Relaxed structures: Mg4Ge2SnSiN8

In Mg4Ge2SnSiN8, every Ge atom was replaced by Zr or Hf. Each began in the structure of Mg4Ge2SnSiN8, and the atoms and the lattice relaxed within its symmetry.

Mg4Zr2SnSiN8 (P1), held on the lattice of Mg4Ge2SnSiN8, relaxed in PBE (VASP):
16
Lattice="-0.0006 -5.2334 0 0.0173 0.0018 5.5898 -6.7081 5.2333 0" pbc="T T T"
N -3.964 -2.046 1.025
Zr -4.088 0.038 0.964
Mg -0.881 0.032 1.017
N -1.047 -2.021 1.061
N -5.849 0.601 1.81
N -2.488 0.908 1.849
Mg -5.861 2.665 1.829
Si -2.505 -2.59 1.863
N -2.517 -2.011 3.5
Sn -5.871 0.013 3.744
Mg -2.504 0.03 3.657
N -5.883 3.193 3.813
N -4.157 0.612 4.627
Mg -4.12 2.654 4.616
Zr -0.927 -2.581 4.671
N -0.868 0.599 4.673
